Relaxed structures: Sc6InAlN8

In Sc6InAlN8, every Sc atom was replaced by Ga or Y. Each began in the structure of Sc6InAlN8, and the atoms and the lattice relaxed within its symmetry.

Ga6InAlN8 (P-42m), relaxed in PBEsol (VASP):
{"group": "P-42m", "cell": {"a": 4.544, "c": 9.071}, "sites": [["Al", "1a", 0, 0, 0], ["Ga", "1b", 0.5, 0.5, 0.5], ["Ga", "1d", 0.5, 0.5, 0], ["Ga", "4m", 0, 0.5, 0.2413], ["In", "1c", 0, 0, 0.5], ["N", "4n", 0.2432, 0.2432, 0.8819], ["N", "4n", 0.2667, 0.2667, 0.3631]]}

Ga6InAlN8 (P-42m), held on the lattice of Sc6InAlN8, relaxed in PBEsol (VASP):
{"group": "P-42m", "cell": {"a": 4.817, "c": 9.561}, "sites": [["Al", "1a", 0, 0, 0], ["Ga", "1b", 0.5, 0.5, 0.5], ["Ga", "1d", 0.5, 0.5, 0], ["Ga", "4m", 0, 0.5, 0.242], ["In", "1c", 0, 0, 0.5], ["N", "4n", 0.2426, 0.2426, 0.8816], ["N", "4n", 0.2653, 0.2653, 0.3642]]}
